Relaxed structures: TiCu3Zn4

In TiCu3Zn4, one Cu atom in 12 (site 2 of 3) was replaced by Mn, Ag or Au. All runs used one cell of 32 atoms, in which the atoms and the lattice relaxed.

Mn substituting for Cu (site 2 of 3) in TiCu3Zn4 (P4/mmm), 1 in 12, relaxed in r2SCAN:
{"group": "I4/mmm", "cell": {"a": 7.719, "c": 14.099}, "sites": [["Cu", "2a", 0, 0, 0], ["Cu", "4c", 0, 0.5, 0], ["Cu", "4d", 0, 0.5, 0.25], ["Cu", "4e", 0, 0, 0.2438], ["Cu", "8f", 0.25, 0.25, 0.25], ["Mn", "2b", 0, 0, 0.5], ["Ti", "8h", 0.2359, 0.2359, 0.5], ["Zn", "16n", 0, 0.2458, 0.3644], ["Zn", "16n", 0, 0.2523, 0.1293]]}

Mn substituting for Cu (site 2 of 3) in TiCu3Zn4 (P4/mmm), 1 in 12, relaxed in PBEsol:
{"group": "I4/mmm", "cell": {"a": 7.655, "c": 14.123}, "sites": [["Cu", "2b", 0, 0, 0.5], ["Cu", "4c", 0, 0.5, 0], ["Cu", "4d", 0, 0.5, 0.25], ["Cu", "4e", 0, 0, 0.2559], ["Cu", "8f", 0.25, 0.25, 0.25], ["Mn", "2a", 0, 0, 0], ["Ti", "8h", 0.2357, 0.2357, 0], ["Zn", "16n", 0, 0.2459, 0.1351], ["Zn", "16n", 0, 0.2523, 0.3712]]}

Ag substituting for Cu (site 2 of 3) in TiCu3Zn4 (P4/mmm), 1 in 12, relaxed in r2SCAN:
{"group": "I4/mmm", "cell": {"a": 7.975, "c": 13.489}, "sites": [["Ag", "2b", 0, 0, 0.5], ["Cu", "2a", 0, 0, 0], ["Cu", "4c", 0, 0.5, 0], ["Cu", "4d", 0, 0.5, 0.25], ["Cu", "4e", 0, 0, 0.2586], ["Cu", "8f", 0.25, 0.25, 0.25], ["Ti", "8h", 0.244, 0.244, 0], ["Zn", "16n", 0, 0.2458, 0.1353], ["Zn", "16n", 0, 0.2588, 0.3671]]}

Ag substituting for Cu (site 2 of 3) in TiCu3Zn4 (P4/mmm), 1 in 12, relaxed in PBEsol:
{"group": "I4/mmm", "cell": {"a": 7.909, "c": 13.511}, "sites": [["Ag", "2b", 0, 0, 0.5], ["Cu", "2a", 0, 0, 0], ["Cu", "4c", 0, 0.5, 0], ["Cu", "4d", 0, 0.5, 0.25], ["Cu", "4e", 0, 0, 0.2575], ["Cu", "8f", 0.25, 0.25, 0.25], ["Ti", "8h", 0.2443, 0.2443, 0], ["Zn", "16n", 0, 0.2463, 0.1344], ["Zn", "16n", 0, 0.2582, 0.3677]]}

Au substituting for Cu (site 2 of 3) in TiCu3Zn4 (P4/mmm), 1 in 12, relaxed in r2SCAN:
{"group": "I4/mmm", "cell": {"a": 7.923, "c": 13.654}, "sites": [["Au", "2b", 0, 0, 0.5], ["Cu", "2a", 0, 0, 0], ["Cu", "4c", 0, 0.5, 0], ["Cu", "4d", 0, 0.5, 0.25], ["Cu", "4e", 0, 0, 0.253], ["Cu", "8f", 0.25, 0.25, 0.25], ["Ti", "8h", 0.2458, 0.2458, 0], ["Zn", "16n", 0, 0.2485, 0.1338], ["Zn", "16n", 0, 0.2567, 0.3662]]}

Au substituting for Cu (site 2 of 3) in TiCu3Zn4 (P4/mmm), 1 in 12, relaxed in PBEsol:
{"group": "I4/mmm", "cell": {"a": 7.872, "c": 13.631}, "sites": [["Au", "2b", 0, 0, 0.5], ["Cu", "2a", 0, 0, 0], ["Cu", "4c", 0, 0.5, 0], ["Cu", "4d", 0, 0.5, 0.25], ["Cu", "4e", 0, 0, 0.2531], ["Cu", "8f", 0.25, 0.25, 0.25], ["Ti", "8h", 0.2457, 0.2457, 0], ["Zn", "16n", 0, 0.2485, 0.1333], ["Zn", "16n", 0, 0.2566, 0.3668]]}
